Relaxed structures: CuInSe2

The amount of Sb in CuInSe2 was varied, by putting it in place of one In atom in cells of 40 and 16 atoms. In each cell the atoms and the lattice relaxed.

CuInSe2 (I-42d), relaxed in HISS:
{"group": "I-42d", "cell": {"a": 5.806, "c": 11.648}, "sites": [["Cu", "4a", 0, 0, 0], ["In", "4b", 0, 0, 0.5], ["Se", "8d", 0.2298, 0.75, 0.125]]}

Sb substituting for In in CuInSe2 (I-42d), 10% Sb, relaxed in r2SCAN:
{"group": "I-4", "cell": {"a": 13.014, "c": 11.72}, "sites": [["Cu", "2a", 0, 0, 0], ["Cu", "2d", 0, 0.5, 0.75], ["Cu", "8g", 0.0988, 0.3007, 0.5004], ["Cu", "8g", 0.1004, 0.7991, 0.2472], ["In", "2c", 0, 0.5, 0.25], ["In", "8g", 0.1012, 0.7979, 0.7532], ["In", "8g", 0.1013, 0.3, 0.0001], ["Sb", "2b", 0, 0, 0.5], ["Se", "8g", 0.0389, 0.6444, 0.6259], ["Se", "8g", 0.0471, 0.1702, 0.3667], ["Se", "8g", 0.0555, 0.1385, 0.8756], ["Se", "8g", 0.0606, 0.6548, 0.1232], ["Se", "8g", 0.236, 0.2425, 0.6238]]}

Sb substituting for In in CuInSe2 (I-42d), 10% Sb, relaxed in PBEsol:
{"group": "I-4", "cell": {"a": 12.919, "c": 11.643}, "sites": [["Cu", "2a", 0, 0, 0], ["Cu", "2d", 0, 0.5, 0.75], ["Cu", "8g", 0.099, 0.3006, 0.5009], ["Cu", "8g", 0.1006, 0.7992, 0.2474], ["In", "2c", 0, 0.5, 0.25], ["In", "8g", 0.1008, 0.7978, 0.7528], ["In", "8g", 0.1009, 0.2999, 0.0004], ["Sb", "2b", 0, 0, 0.5], ["Se", "8g", 0.0373, 0.6433, 0.6257], ["Se", "8g", 0.0461, 0.1713, 0.3674], ["Se", "8g", 0.0563, 0.1367, 0.8756], ["Se", "8g", 0.0629, 0.6557, 0.1234], ["Se", "8g", 0.2347, 0.2418, 0.6242]]}

Sb substituting for In in CuInSe2 (I-42d), 10% Sb, relaxed in HISS:
{"group": "I-4", "cell": {"a": 13.012, "c": 11.709}, "sites": [["Cu", "2a", 0, 0, 0], ["Cu", "2d", 0, 0.5, 0.75], ["Cu", "8g", 0.0982, 0.301, 0.4998], ["Cu", "8g", 0.1014, 0.7991, 0.2465], ["In", "2c", 0, 0.5, 0.25], ["In", "8g", 0.1014, 0.3004, 0.0001], ["In", "8g", 0.1019, 0.7976, 0.754], ["Sb", "2b", 0, 0, 0.5], ["Se", "8g", 0.0427, 0.6465, 0.6262], ["Se", "8g", 0.049, 0.1664, 0.3655], ["Se", "8g", 0.0534, 0.1428, 0.876], ["Se", "8g", 0.0566, 0.6529, 0.1233], ["Se", "8g", 0.2392, 0.2441, 0.6228]]}

Sb substituting for In in CuInSe2 (I-42d), 25% Sb, relaxed in r2SCAN:
16
Lattice="-2.9312 2.9259 5.8699 2.9312 -2.9259 5.8699 5.8653 5.8547 0" pbc="T T T"
Sb 2.932 0.001 2.941
Cu 5.865 2.928 2.964
Se 4.396 4.215 4.382
Se 1.375 1.71 4.489
Cu 2.955 2.92 5.868
Cu 8.774 2.936 5.868
In 5.822 5.848 5.871
In 0.045 5.86 5.871
Se 1.616 -1.453 7.326
Se 4.247 1.455 7.326
Se 1.742 4.464 7.281
Se 4.124 7.244 7.281
Cu 2.932 0.001 8.778
In 5.865 2.928 8.799
Se 4.402 4.567 10.252
Se 1.557 1.217 10.359

Sb substituting for In in CuInSe2 (I-42d), 25% Sb, relaxed in PBEsol:
16
Lattice="-2.9123 2.9049 5.8252 2.9123 -2.9049 5.8252 5.8215 5.8068 0" pbc="T T T"
Sb 2.912 -0.001 2.931
Cu 5.822 2.903 2.957
Se 1.358 1.729 4.444
Se 4.359 4.159 4.357
Cu 2.926 2.897 5.821
Cu 8.719 2.908 5.821
In 0.037 5.81 5.828
In 5.783 5.805 5.828
Se 1.746 4.424 7.239
Se 4.074 7.191 7.239
Se 1.633 -1.447 7.262
Se 4.19 1.445 7.262
Cu 2.912 -0.001 8.686
In 5.822 2.903 8.73
Se 4.373 4.551 10.182
Se 1.553 1.174 10.269

Sb substituting for In in CuInSe2 (I-42d), 25% Sb, relaxed in HISS:
16
Lattice="-2.9233 2.9174 5.8954 2.9233 -2.9174 5.8954 5.8573 5.8456 0" pbc="T T T"
Sb 2.926 0.003 2.953
Cu 5.855 2.925 2.98
Se 4.387 4.26 4.396
Se 1.368 1.644 4.518
Cu 2.957 2.915 5.888
Cu 8.752 2.935 5.888
In 5.8 5.83 5.898
In 0.062 5.855 5.898
Se 1.692 4.456 7.316
Se 4.171 7.23 7.316
Se 1.553 -1.448 7.359
Se 4.299 1.453 7.359
Cu 2.926 0.003 8.811
In 5.855 2.925 8.833
Se 4.399 4.509 10.291
Se 1.561 1.278 10.413
